Relaxed structures: LaTaO4

The amount of Rh in LaTaO4 was varied, by putting it in place of one Ta atom in cells of 48 and 24 atoms. In each cell the atoms and the lattice relaxed.

LaTaO4 (Cmc21), relaxed in r2SCAN+rVV10:
{"group": "Cmc2_1", "cell": {"a": 3.949, "b": 14.58, "c": 5.633}, "sites": [["La", "4a", 0, 0.1693, 0.49], ["O", "4a", 0, 0.0856, 0.0677], ["O", "4a", 0, 0.3002, 0.7423], ["O", "4a", 0, 0.3362, 0.2684], ["O", "4a", 0, 0.4681, 0.8812], ["Ta", "4a", 0, 0.4143, 0.5364]]}

Rh substituting for Ta in LaTaO4 (Cmc21), 12.5% Rh, spin-polarized, relaxed in HSE06:
48
Lattice="-5.8948 -7.3867 -0.076 -1.9635 7.3275 -5.5512 1.9613 -7.4417 -5.7" pbc="T T T"
O -3.923 -4.626 -9.965
O -2.031 -2.524 -9.704
O -3.922 -7.226 -9.159
O -2.011 0.324 -9.145
La -5.919 -4.833 -8.53
La -1.945 -4.846 -8.531
Rh -3.933 -8.759 -8.224
Ta -1.946 -1.334 -8.208
O -0.013 -1.447 -8.094
O -3.931 -1.349 -7.967
O -3.922 -10.373 -7.164
O -3.939 -5.198 -7.128
O 0.065 -5.069 -7.036
O -5.896 -2.997 -7.015
O -1.988 -3.012 -7.029
O -2.001 2.251 -6.995
O -3.948 -7.946 -6.363
O 0.01 -7.906 -6.366
O -5.926 -0.524 -6.281
O -1.923 -0.534 -6.282
La -1.956 -9.908 -5.777
La -0.005 -2.512 -5.704
La -3.942 -2.396 -5.605
La -1.961 4.959 -5.55
Ta -3.926 -6.192 -5.539
Ta 0.009 -6.171 -5.502
Ta -5.901 1.234 -5.468
O -1.953 -6.144 -5.374
Ta -1.973 1.209 -5.434
O -3.916 -13.589 -5.302
O -5.903 -6.127 -5.322
O -3.952 1.155 -5.215
O -3.911 -4.492 -4.431
O 0.004 -4.492 -4.369
O -1.997 2.902 -4.321
O -3.905 -9.86 -4.14
O -5.893 -2.479 -4.077
O -1.93 -2.455 -4.087
O -3.908 -7.006 -3.614
O -1.965 0.402 -3.505
La -5.901 -4.758 -3.045
La -1.957 -4.788 -2.983
Ta -3.928 -8.659 -2.659
Ta -1.988 -1.271 -2.586
O -3.921 -1.376 -2.437
O 0.002 -1.31 -2.403
O -3.954 -5.027 -1.431
O -1.956 -2.949 -1.415

Rh substituting for Ta in LaTaO4 (Cmc21), 12.5% Rh, spin-polarized, relaxed in PBEsol:
48
Lattice="-5.8993 -7.3026 -0.065 -1.9654 7.2524 -5.5256 1.9634 -7.3495 -5.6528" pbc="T T T"
O -3.928 -4.529 -9.868
O -2.03 -2.501 -9.676
O -3.929 -7.047 -9.079
O -2.007 0.378 -9.052
La -5.92 -4.826 -8.469
La -1.951 -4.831 -8.474
Rh -3.937 -8.655 -8.171
Ta -1.943 -1.326 -8.167
O -0.006 -1.41 -8.074
O -3.932 -1.321 -7.945
O -3.923 -10.271 -7.109
O -3.935 -5.062 -7.049
O 0.057 -4.952 -6.97
O -5.895 -2.982 -6.978
O -1.982 -2.987 -6.992
O -2.001 2.3 -6.933
O -3.95 -7.846 -6.315
O 0.003 -7.82 -6.308
O -5.928 -0.535 -6.228
O -1.921 -0.528 -6.238
La -1.959 -9.81 -5.732
La -0.004 -2.489 -5.67
La -3.94 -2.386 -5.586
Ta -3.929 -6.103 -5.479
La -1.966 4.88 -5.543
Ta 0.007 -6.085 -5.447
Ta -5.906 1.215 -5.4
Ta -1.972 1.213 -5.392
O -3.927 -13.422 -5.258
O -1.957 -6.066 -5.314
O -5.905 -6.043 -5.286
O -3.946 1.155 -5.181
O -3.918 -4.411 -4.357
O 0.005 -4.41 -4.306
O -1.993 2.897 -4.262
O -3.91 -9.762 -4.138
O -5.897 -2.448 -4.086
O -1.931 -2.441 -4.092
O -3.928 -6.889 -3.553
O -1.948 0.443 -3.454
La -5.903 -4.745 -3.004
La -1.961 -4.772 -2.944
Ta -3.933 -8.583 -2.64
Ta -1.995 -1.269 -2.578
O -3.931 -1.34 -2.46
O -0.002 -1.303 -2.404
O -3.957 -4.938 -1.393
O -1.972 -2.935 -1.413

Rh substituting for Ta in LaTaO4 (Cmc21), 12.5% Rh, spin-polarized, relaxed in r2SCAN:
48
Lattice="-5.9193 -7.332 -0.0673 -1.9724 7.2806 -5.5701 1.9703 -7.3807 -5.7018" pbc="T T T"
O -3.94 -4.564 -9.965
O -2.041 -2.496 -9.741
O -3.932 -7.09 -9.156
O -2.022 0.364 -9.14
La -5.94 -4.851 -8.534
La -1.957 -4.866 -8.534
Rh -3.949 -8.684 -8.244
Ta -1.956 -1.328 -8.234
O -0.014 -1.407 -8.143
O -3.948 -1.318 -8.006
O -3.939 -10.302 -7.178
O -3.954 -5.102 -7.1
O -1.99 -2.993 -7.057
O 0.064 -5 -7.026
O -5.921 -2.982 -7.042
O -2.006 2.277 -6.988
O -3.965 -7.879 -6.362
O 0.005 -7.848 -6.368
O -5.951 -0.527 -6.288
O -1.926 -0.528 -6.294
La -1.964 -9.821 -5.775
La -0.005 -2.476 -5.708
La -3.955 -2.378 -5.621
La -1.972 4.929 -5.568
Ta -3.942 -6.132 -5.529
Ta 0.009 -6.115 -5.498
Ta -5.927 1.223 -5.457
O -1.963 -6.102 -5.38
Ta -1.981 1.211 -5.44
O -3.937 -13.495 -5.308
O -5.926 -6.084 -5.332
O -3.963 1.144 -5.241
O -3.928 -4.442 -4.406
O 0.005 -4.441 -4.358
O -2.004 2.896 -4.313
O -3.922 -9.786 -4.157
O -5.916 -2.452 -4.106
O -1.937 -2.436 -4.111
O -3.929 -6.924 -3.592
O -1.967 0.432 -3.493
La -5.925 -4.777 -3.026
La -1.966 -4.806 -2.963
Ta -3.945 -8.61 -2.662
Ta -1.994 -1.271 -2.6
O -3.936 -1.344 -2.47
O 0.001 -1.287 -2.43
O -3.974 -4.973 -1.404
O -1.97 -2.938 -1.429

Rh substituting for Ta in LaTaO4 (Cmc21), 12.5% Rh, spin-polarized, relaxed in r2SCAN+rVV10:
48
Lattice="-5.9141 -7.2649 -0.0662 -1.9713 7.2152 -5.5554 1.969 -7.3127 -5.6845" pbc="T T T"
O -3.936 -4.51 -9.932
O -2.04 -2.479 -9.722
O -3.911 -6.992 -9.115
O -2.041 0.382 -9.102
La -1.955 -4.86 -8.5
La -5.936 -4.839 -8.506
Rh -3.945 -8.605 -8.224
Ta -1.953 -1.326 -8.214
O -0.011 -1.372 -8.145
O -3.943 -1.303 -7.986
O -3.941 -10.213 -7.161
O -3.955 -5.023 -7.069
O 0.07 -4.942 -7.005
O -5.924 -2.964 -7.026
O -1.979 -2.978 -7.043
O -2 2.271 -6.968
O -3.964 -7.813 -6.339
O 0.005 -7.79 -6.342
O -5.952 -0.533 -6.266
O -1.915 -0.535 -6.271
La -1.963 -9.718 -5.757
La -0.003 -2.43 -5.685
La -3.949 -2.349 -5.608
Ta -3.939 -6.065 -5.509
Ta 0.009 -6.052 -5.48
La -1.974 4.906 -5.547
O -1.961 -6.049 -5.385
Ta -5.923 1.215 -5.435
Ta -1.98 1.208 -5.423
O -3.935 -13.393 -5.285
O -5.921 -6.04 -5.313
O -3.958 1.122 -5.246
O -3.926 -4.39 -4.383
O 0.006 -4.389 -4.342
O -2.004 2.882 -4.297
O -3.916 -9.704 -4.154
O -5.91 -2.426 -4.102
O -1.938 -2.422 -4.108
O -3.909 -6.841 -3.569
O -1.98 0.447 -3.471
La -5.92 -4.759 -3.01
La -1.965 -4.798 -2.944
Ta -3.941 -8.542 -2.655
Ta -1.993 -1.271 -2.596
O -3.935 -1.33 -2.469
O 0 -1.257 -2.444
O -3.978 -4.911 -1.393
O -1.964 -2.924 -1.43

Rh substituting for Ta in LaTaO4 (Cmc21), 25% Rh, spin-polarized, relaxed in HSE06:
24
Lattice="3.9159 -0.0916 -5.5982 -3.9103 -0.1041 -5.5941 -1.9451 7.3599 0.1295" pbc="T T T"
La -0.004 2.545 -8.502
O -1.948 5.583 -7.992
Rh -0.005 5.935 -7.961
O 1.905 2.05 -7.061
O -1.883 2.287 -6.939
O 0.178 4.359 -6.896
O -4.036 4.324 -6.825
O -3.707 6.795 -6.142
O -0.15 6.752 -6.101
La -1.952 4.849 -5.574
O -3.883 1.111 -5.384
Ta -1.932 1.184 -5.434
Ta 1.932 1.171 -5.421
La 1.981 5.116 -5.317
O 0.001 1.158 -5.024
O 1.962 2.889 -4.37
O -1.956 2.761 -4.252
O -3.796 4.874 -3.928
O -0.116 4.86 -3.915
O -2.144 0.168 -3.494
O 2.185 0.35 -3.512
La -0.006 2.61 -2.794
Ta -0.052 6.079 -2.432
O -1.938 6.258 -2.204

Rh substituting for Ta in LaTaO4 (Cmc21), 25% Rh, spin-polarized, relaxed in PBEsol:
24
Lattice="3.9088 -0.1 -5.5549 -3.9031 -0.1191 -5.5506 -1.9351 7.2631 0.1455" pbc="T T T"
La -0.012 2.436 -8.439
O -1.936 5.381 -7.978
Rh -0.008 5.818 -7.888
O 1.873 2.016 -7.024
O -1.849 2.306 -6.849
O 0.25 4.263 -6.82
O -4.076 4.246 -6.748
O -3.624 6.685 -6.091
O -0.192 6.637 -6.039
La -1.932 4.721 -5.554
O -3.88 1.085 -5.453
Ta 1.923 1.155 -5.372
Ta -1.918 1.139 -5.343
La 1.977 5.106 -5.187
O 0.013 1.109 -4.906
O 1.956 2.871 -4.333
O -1.944 2.733 -4.185
O -3.759 4.796 -3.917
O -0.134 4.777 -3.883
O -2.25 0.2 -3.497
O 2.293 0.364 -3.47
La -0.003 2.528 -2.715
Ta -0.074 5.991 -2.395
O -1.944 6.278 -2.193

Rh substituting for Ta in LaTaO4 (Cmc21), 25% Rh, spin-polarized, relaxed in r2SCAN:
24
Lattice="3.9276 -0.0979 -5.6063 -3.9204 -0.117 -5.6009 -1.9441 7.2953 0.1437" pbc="T T T"
La -0.008 2.442 -8.514
O -1.943 5.423 -8.036
Rh -0.006 5.857 -7.965
O 1.884 2.021 -7.071
O -1.857 2.303 -6.908
O 0.252 4.302 -6.9
O -4.092 4.275 -6.822
O -3.657 6.727 -6.158
O -0.18 6.674 -6.092
La -1.944 4.768 -5.59
O -3.894 1.088 -5.49
Ta -1.927 1.15 -5.408
Ta 1.931 1.16 -5.422
La 1.99 5.131 -5.24
O 0.011 1.112 -4.978
O 1.965 2.871 -4.376
O -1.953 2.731 -4.233
O -3.777 4.821 -3.943
O -0.136 4.81 -3.907
O -2.248 0.191 -3.528
O 2.288 0.354 -3.513
La -0.007 2.526 -2.737
Ta -0.074 6.02 -2.423
O -1.941 6.319 -2.221

Rh substituting for Ta in LaTaO4 (Cmc21), 25% Rh, spin-polarized, relaxed in r2SCAN+rVV10:
24
Lattice="3.9163 -0.1005 -5.5941 -3.9097 -0.1252 -5.589 -1.9333 7.2256 0.1517" pbc="T T T"
La -0.01 2.388 -8.498
O -1.93 5.321 -8.027
Rh -0.005 5.788 -7.941
O 1.866 1.997 -7.06
O -1.838 2.296 -6.879
O 0.286 4.25 -6.88
O -4.104 4.22 -6.799
O -0.189 6.596 -6.069
O -3.621 6.65 -6.144
La -1.932 4.712 -5.577
O -3.883 1.064 -5.523
Ta -1.913 1.129 -5.383
Ta 1.928 1.153 -5.409
La 1.986 5.119 -5.197
O 0.014 1.071 -4.936
O 1.956 2.851 -4.368
O -1.94 2.703 -4.214
O -3.751 4.772 -3.934
O -0.139 4.755 -3.894
O -2.294 0.194 -3.529
O 2.322 0.356 -3.504
La -0.002 2.463 -2.705
Ta -0.082 5.955 -2.41
O -1.937 6.314 -2.221
